Relaxed structures: CaCO3

One point defect at a time was put into CaCO3: O vacancy; Ca vacancy; Li interstitial. The perfect cell has 40 atoms. Its lattice was held, and the atoms relaxed.

A neutral O vacancy in CaCO3 (R-3c), 40-atom cell, relaxed in PBEsol:
39
Lattice="0 5.7663 5.6267 -4.9938 2.8832 -5.6267 -4.9938 -2.8832 5.6267" pbc="T T T"
Ca -4.999 2.883 -5.601
O -4.387 1.832 -1.407
O -6.324 2.959 -1.402
C -5.034 2.953 -1.407
O -4.394 4.073 -1.411
Ca -2.526 4.343 -0.024
O -8.145 0.34 1.441
O -3.118 0.336 1.375
C -7.503 1.462 1.407
O -6.21 1.457 1.373
C -2.48 1.457 1.404
O -1.19 1.462 1.439
O -8.15 2.583 1.407
O -3.128 2.572 1.399
O -5.665 4.645 1.374
C -5.016 5.759 1.41
O -3.726 5.752 1.438
O -5.657 6.878 1.414
Ca -2.498 -1.407 2.837
Ca -4.992 2.887 2.788
Ca -0.068 2.987 2.831
Ca -2.504 7.169 2.838
O -4.377 -1.141 4.215
O -6.302 -0.012 4.233
C -5.011 -0.018 4.21
O -4.357 1.094 4.177
O -6.812 3.22 4.225
C -2.354 4.078 4.22
C -7.466 4.331 4.23
O -1.751 5.23 4.157
O -6.826 5.452 4.207
O -3.654 4.132 4.283
O -8.756 4.32 4.263
Ca -2.553 1.553 5.609
Ca -4.956 5.753 5.602
O -5.646 1.791 6.958
C -5.008 2.908 7.033
O -5.653 4.025 7.033
O -3.721 2.902 7.109

A neutral Ca vacancy in CaCO3 (R-3c), 40-atom cell, spin-polarized, relaxed in PBEsol:
{"group": "R-3", "cell": {"a": 9.988, "c": 16.88}, "sites": [["C", "6c", 0, 0, 0.2518], ["C", "18f", 0.0048, 0.504, 0.2471], ["Ca", "3b", 0, 0, 0.5], ["Ca", "9d", 0, 0.5, 0.5], ["Ca", "9e", 0, 0.5, 0], ["O", "18f", 0.0033, 0.8726, 0.7479], ["O", "18f", 0.0066, 0.6339, 0.2479], ["O", "18f", 0.0367, 0.1981, 0.5857], ["O", "18f", 0.0441, 0.8308, 0.0931]]}

A neutral Li interstitial in CaCO3 (R-3c), 40-atom cell, spin-polarized, relaxed in PBEsol:
{"group": "R3", "cell": {"a": 9.988, "c": 16.88}, "sites": [["C", "3a", 0, 0, 0.2565], ["C", "3a", 0, 0, 0.7306], ["C", "9b", 0.1667, 0.8302, 0.0844], ["C", "9b", 0.1707, 0.8262, 0.5802], ["Ca", "3a", 0, 0, 0.0119], ["Ca", "3a", 0, 0, 0.5028], ["Ca", "9b", 0.1666, 0.3457, 0.836], ["Ca", "9b", 0.1715, 0.8222, 0.3379], ["Li", "3a", 0, 0, 0.8504], ["O", "9b", 0.0138, 0.1357, 0.2555], ["O", "9b", 0.0218, 0.88, 0.7522], ["O", "9b", 0.0377, 0.8318, 0.0868], ["O", "9b", 0.0381, 0.7025, 0.5833], ["O", "9b", 0.0399, 0.2221, 0.577], ["O", "9b", 0.04, 0.3345, 0.0811], ["O", "9b", 0.1653, 0.7011, 0.0855], ["O", "9b", 0.1839, 0.48, 0.5796]]}
